Tetragonal Ba4CaV5O15 from first principles

The starting structure is that of Sr4CaFe5O15 (P2/m), with Fe replaced by V, and Sr replaced by Ba.

VASP relaxed the atoms and the lattice in PBE+U, with PBE PAW potentials (O, Ca_pv, V_pv, Ba_sv_GW), a 520 eV cutoff, Gaussian smearing of 0.05 eV, U = 3.25 eV on V d and 3×6×3 k-points along the computed cell's own vectors. r2SCAN was run once at that geometry, with no U, from the same starting spins. The spins are collinear and spin–orbit coupling is left out, so no moment has an orbital part. An atom's moment is the part within a sphere round it, so the atoms' moments needn't add up to the cell's. In a test, such moments on V to Ni lay typically 0.2 to 0.4 μB from measured ordered moments. In a test, a search of spin orders like the one below ended with antiparallel spins for three in four known antiferromagnets, and with parallel ones for seven in eight ferromagnets.

Computing times, on virtual CPUs of a shared Intel Xeon server
Method | k-points | Work | Runs | Total CPU time
PBE+U (VASP) | 3×6×3 | 1 cell of 25 atoms, relaxed | 8 | 4.2 h
r2SCAN (VASP) | 3×6×3 | 1 cell of 25 atoms, fixed geometry | 1 | 48 min
A total includes any relaxation, mostly from another method's geometry, and further runs for band edges, spin states, other properties or references, whose cells and meshes can differ.

The PBE+U formation energy is against the pure elements, each relaxed by the same method but with no U on V. It includes the fitted corrections of Wang et al. (2021) that the Materials Project uses: −0.687 eV for each O and −1.700 eV for each V. In a test on known compounds, such values lay typically 0.05 eV per atom from measured enthalpies, and over 0.18 in one case of ten. It doesn't show whether the crystal is stable against other compounds.

The crystal is tetragonal, P4/m (No. 83), with a = 8.845 Å, c = 4.018 Å. These and the sites are of the conventional cell, and the computed one has 25 atoms.

Element | Site | Position | Spin moment in PBE+U (μB) | Spin moment in r2SCAN (μB)
O | 1a | 0, 0, 0 | −0.06 | −0.08
O | 2f | 0, 1/2, 1/2 | 0.02 | 0.00
O | 4j | 0.2135, 0.3953, 0 | 0.02 | −0.01
O | 4k | 0.1081, 0.1999, 1/2 | −0.04 | −0.06
O | 4k | 0.4146, 0.3029, 1/2 | −0.05 | −0.05
Ca | 1c | 1/2, 1/2, 0 | 0.00 | 0.00
V | 1b | 0, 0, 1/2 | 1.01 | 1.24
V | 4k | 0.2051, 0.4011, 1/2 | 1.02 | 1.01
Ba | 4j | 0.3066, 0.0983, 0 | 0.00 | 0.00

Net spin moment of the 25-atom cell: PBE+U gives 5.00 μB, r2SCAN gives 5.00 μB
Formation energy: PBE+U gives −2.867 eV/atom
Volume: PBE+U gives 12.57 Å³ per atom

In PBE+U the state given has parallel spins, and a gap at the computed k-points. Its spins started with sizes of 3 μB on V. The crystal was first relaxed from a start with parallel spins, and two other patterns of signs were then tried at that geometry. The first state is the one given. The nearest other had antiparallel spins that don't cancel, with a net moment of 3.00 μB for this cell, and lay 8 meV per atom of V above it. So small a difference leaves the true order open. The relaxation kept the symmetry of the atoms and their starting spins. Any distortions of under 0.02 Å were then averaged out. The crystal started in the space group P2/m and ended in P4/m.